Crystal record: CuS2Cl (C2221)

This crystal was derived from AuS2Br (C2221) by replacing Br by Cl, then replacing Au by Cu.

Structure relaxed by r2SCAN+D3(BJ) in our DFT code. Relaxed separately: the hybrid HSE06+D3 (VASP) and rVV10 (our DFT code).

Computing times, on virtual CPUs of a shared AMD EPYC server
Method | k-points | One run
r2SCAN+D3(BJ) (our DFT code) | 4×4×6 | 61 s on 1 CPU
r2SCAN+D3(BJ) (VASP) | 4×4×6 | not given
rVV10 (our DFT code) | 4×4×6 | 31 s on 1 CPU
HSE06+D3 (VASP) | 2×2×3 | not given
DD-r2SCANH (VASP) | 2×2×3 | not given
PBEsol+DMFT (w2dynamics) | 8×6×6 | not given
One run is the wall time to compute the 8-atom cell from scratch, at fixed geometry with those k-points, plus any analysis of its bands, orbitals and charges, which differs between methods. One run of DD-r2SCANH (VASP) leaves out the run for its permittivity. Semilocal runs correct the energies, forces and stresses of HSE06+D3 (VASP) for a coarse k-mesh, and a single run's time leaves them out. DMFT's k-points and times are for primitive cells, which can have fewer atoms, and one run covers its bands and all the iterations of its loop.

The formation energy's elemental references include the S8 molecule. HSE06+D3 (VASP): In tests on layered crystals, this functional mostly had a layer's own lattice within 1%, but put the layers 2 to 3% too far apart. The HSE06+D3 k-mesh is coarse, which can put its gap about 0.1 eV off.

Band gap (eV): r2SCAN+D3(BJ) gives 0.97, HSE06+D3 gives 1.36, rVV10 gives 0.72
Formation energy (eV/atom): r2SCAN+D3(BJ) gives −0.364, rVV10 gives −0.383
Volume per atom (Å³): r2SCAN+D3(BJ) gives 22.12, HSE06+D3 gives 23.14, rVV10 gives 22.93
Harmonic-mean electron mass (m_e): rVV10 gives 0.375
Harmonic-mean hole mass (m_e): r2SCAN+D3(BJ) gives 1.22

In r2SCAN+D3(BJ) the gap is indirect; the valence edge is mainly S p, Cl p and Cu d; the conduction edge is mainly S p. Local-orbital LDA in the program SIESTA disagrees on the harmonic-mean electron mass, giving 0.783 m_e. Dynamical mean-field theory (PBEsol+DMFT in w2dynamics; U = 9.4 eV and J = 0.98 eV on Cu d; a static U of 4 eV on Cl p and 3 eV on S p) describes the paramagnet at 600 K. Such results depend on U and J, and a gap is typically 0.6 eV off. The paramagnet is an insulator, whose states are 21% Cu d just below the gap and 9% just above. It has a gap of about 1.1 eV and no large unscreened d moment.

At 0 K, r2SCAN+D3(BJ) finds a vibration that is very soft or unstable, though r2SCAN+D3(BJ) in the program VASP finds no imaginary vibration at the zone centre.

data_CuS2Cl
_symmetry_space_group_name_H-M 'C2221'
_symmetry_Int_Tables_number 20
_cell_length_a 7.957
_cell_length_b 11
_cell_length_c 4.043
_cell_angle_alpha 90
_cell_angle_beta 90
_cell_angle_gamma 90
loop_
_atom_site_label
_atom_site_fract_x
_atom_site_fract_y
_atom_site_fract_z
S1 0.1185 0.3905 0.2963
Cl1 0 0.1204 0.75
Cu1 0.8002 0 0

Cu has 2 Cl at 2.30 and 2 S at 2.23 Å.